Relaxed structures: InGaP2

In InGaP2, one In atom in 7 was replaced by Si or Pb. All runs used one cell of 28 atoms, in which the atoms and the lattice relaxed.

Si substituting for In in InGaP2 (R3m), 1 in 7, relaxed in PBEsol (VASP):
{"group": "R3", "cell": {"a": 10.506, "c": 19.543}, "sites": [["Ga", "3a", 0, 0, 0.2862], ["Ga", "9b", 0.049, 0.2381, 0.9492], ["Ga", "9b", 0.1467, 0.7125, 0.2866], ["In", "9b", 0.0488, 0.2423, 0.4529], ["In", "9b", 0.1459, 0.7204, 0.7886], ["P", "3a", 0, 0, 0.4059], ["P", "3a", 0, 0, 0.9043], ["P", "9b", 0.047, 0.2385, 0.5823], ["P", "9b", 0.0529, 0.2374, 0.0697], ["P", "9b", 0.1401, 0.7106, 0.918], ["P", "9b", 0.1581, 0.7086, 0.4089], ["Si", "3a", 0, 0, 0.785]]}
